Computed properties of In4Al4As5PSb2 (P1)

In4Al4As5PSb2 was built from Ga2Al2P3Sb (Cm; itself made from AlP by substitution) by replacing Ga by In, then replacing 83.3% of the P by As in an ordered pattern.

We optimised the atoms and lattice with plane-wave HSE06 in our DFT code. For comparison we relaxed it with r2SCAN (our DFT code).

Computing times, on virtual CPUs of a shared AMD EPYC server
Method | k-points | One run
HSE06 (our DFT code) | 4×4×4 | 2.5 min on 6 CPUs
HSE06 (VASP) | 2×2×2 | not given
r2SCAN (our DFT code) | 4×4×4 | 2.8 min on 2 CPUs
mTASK (VASP) | 4×4×4 | not given
HISS (our DFT code) | 2×2×2 | 61 s on 2 CPUs
One run is the wall time to compute the 16-atom cell from scratch, at fixed geometry with those k-points, plus any analysis of its bands, orbitals and charges, which differs between methods. Semilocal runs correct the energies, forces and stresses of HSE06 (VASP) for a coarse k-mesh, and a single run's time leaves them out.

Spin-orbit coupling is left out of the properties listed below, though the crystal holds Sb. The formation energy's elemental references include orthorhombic P.

The crystal is triclinic (P1). Its primitive cell in extended XYZ format, in Å:
16
Lattice="-6.9757 2.1084 0.0076 -0.0001 8.4332 0.0001 1.2762 -4.2167 -7.2332" pbc="T T T"
Al -6.357 8.435 -3.474
Al 0.55 2.107 -3.493
Al -3.219 6.322 -1.829
Al -3.185 2.111 -1.875
As -5.641 6.315 -2.381
As -5.624 2.118 -2.386
As -2.659 8.434 -0.596
As -2.669 4.215 -0.596
As -1.8 6.325 -3.876
P -1.802 2.108 -3.874
In -0.048 -0.005 -0.178
In -0.073 4.223 -0.184
In -2.368 0.037 -5.334
In -2.37 4.18 -5.333
Sb -5.117 0.008 -5.78
Sb -5.129 4.209 -5.765

At 0 K, PBEsol in our DFT code finds no imaginary vibration at the zone centre.

Property | Method and value
Band gap (eV) | HSE06 gives 0.84, r2SCAN gives 0.57
Formation energy (eV/atom) | HSE06 gives −0.407, r2SCAN gives −0.421
Volume per atom (Å³) | HSE06 gives 26.59, r2SCAN gives 26.61

In HSE06 the gap is direct in this ordered cell; the valence edge is mainly Sb p; the conduction edge is mainly As s and In s. mTASK in the program VASP disagrees on the band gap, giving 1.31 eV. PBEsol in our DFT code disagrees on the band gap, giving 0.14 eV. The tight-binding model GFN1-xTB has no result, as it failed a test of convergence.